Relaxed structures: InGa2AlAs4

In InGa2AlAs4, a fraction x of the Ga atoms was replaced by Sb. Every composition used one cell of 8 atoms with 2 of these sites, and the atoms and the lattice relaxed.

InGa2AlAs4 (I-4), relaxed in r2SCAN (VASP):
{"group": "I-4", "cell": {"a": 5.783, "c": 11.527}, "sites": [["Al", "2c", 0, 0.5, 0.25], ["As", "8g", 0.237, 0.2375, 0.1302], ["Ga", "2a", 0, 0, 0], ["Ga", "2d", 0, 0.5, 0.75], ["In", "2b", 0, 0, 0.5]]}

InGaSbAlAs4 (I-4), unstable to distortion according to a learned potential, relaxed in PBEsol (VASP):
{"group": "I-4", "cell": {"a": 5.892, "c": 12.307}, "sites": [["Al", "2c", 0, 0.5, 0.25], ["As", "8g", 0.2396, 0.76, 0.3598], ["Ga", "2d", 0, 0.5, 0.75], ["In", "2b", 0, 0, 0.5], ["Sb", "2a", 0, 0, 0]]}

InSb2AlAs4 (I-4), unstable to distortion according to a learned potential, relaxed in PBEsol (VASP):
{"group": "I-4", "cell": {"a": 6.116, "c": 12.517}, "sites": [["Al", "2c", 0, 0.5, 0.25], ["As", "8g", 0.2179, 0.737, 0.3692], ["In", "2b", 0, 0, 0.5], ["Sb", "2a", 0, 0, 0], ["Sb", "2d", 0, 0.5, 0.75]]}
